Relaxed structures: LuNi2

In LuNi2, every Ni atom was replaced by Al or Au. Each began in the structure of LuNi2, and the atoms and the lattice relaxed within its symmetry.

LuAu2 (Fd-3m), unstable to distortion according to a learned potential, relaxed in PBEsol:
{"group": "Fd-3m", "origin": 2, "cell": {"a": 7.799}, "sites": [["Au", "16d", 0, 0, 0.5], ["Lu", "8a", 0.125, 0.125, 0.125]]}

LuAu2 (Fd-3m), unstable to distortion according to a learned potential, relaxed in r2SCAN:
{"group": "Fd-3m", "origin": 2, "cell": {"a": 7.856}, "sites": [["Au", "16d", 0, 0, 0.5], ["Lu", "8a", 0.125, 0.125, 0.125]]}
